Relaxed structures: Ga2Al2NP3

In Ga2Al2NP3, a fraction x of the P atoms was replaced by As. Every composition used one cell of 8 atoms with 3 of these sites, and the atoms and the lattice relaxed.

Ga2Al2NAsP2 (Pm), relaxed in PBE (VASP):
{"group": "Pm", "cell": {"a": 6.509, "b": 3.779, "c": 6.538, "beta": 109.19}, "sites": [["Al", "1a", 0.0006, 0, 0.9913], ["Al", "1b", 0.0495, 0.5, 0.5269], ["As", "1b", 0.8734, 0.5, 0.1332], ["Ga", "1a", 0.4802, 0, 0.5178], ["Ga", "1b", 0.4789, 0.5, 0.9612], ["N", "1b", 0.3668, 0.5, 0.6274], ["P", "1a", 0.3735, 0, 0.1222], ["P", "1a", 0.8771, 0, 0.62]]}

Ga2Al2NAs2P (Pm), relaxed in PBE (VASP):
{"group": "Pm", "cell": {"a": 6.575, "b": 3.831, "c": 6.599, "beta": 109.42}, "sites": [["Al", "1a", 0.9885, 0, 0.0029], ["Al", "1b", 0.0531, 0.5, 0.5161], ["As", "1a", 0.3718, 0, 0.1215], ["As", "1a", 0.8787, 0, 0.6214], ["Ga", "1a", 0.4778, 0, 0.5215], ["Ga", "1b", 0.4884, 0.5, 0.958], ["N", "1b", 0.3682, 0.5, 0.6267], ["P", "1b", 0.8735, 0.5, 0.132]]}

Ga2Al2NAs3 (Pm), relaxed in PBE (VASP):
{"group": "Pm", "cell": {"a": 6.635, "b": 3.879, "c": 6.681, "beta": 109.12}, "sites": [["Al", "1a", 0.9939, 0, 0.9965], ["Al", "1b", 0.0564, 0.5, 0.5241], ["As", "1a", 0.3738, 0, 0.1219], ["As", "1a", 0.8781, 0, 0.6199], ["As", "1b", 0.8735, 0.5, 0.1339], ["Ga", "1a", 0.4763, 0, 0.5222], ["Ga", "1b", 0.4809, 0.5, 0.9535], ["N", "1b", 0.3671, 0.5, 0.6279]]}
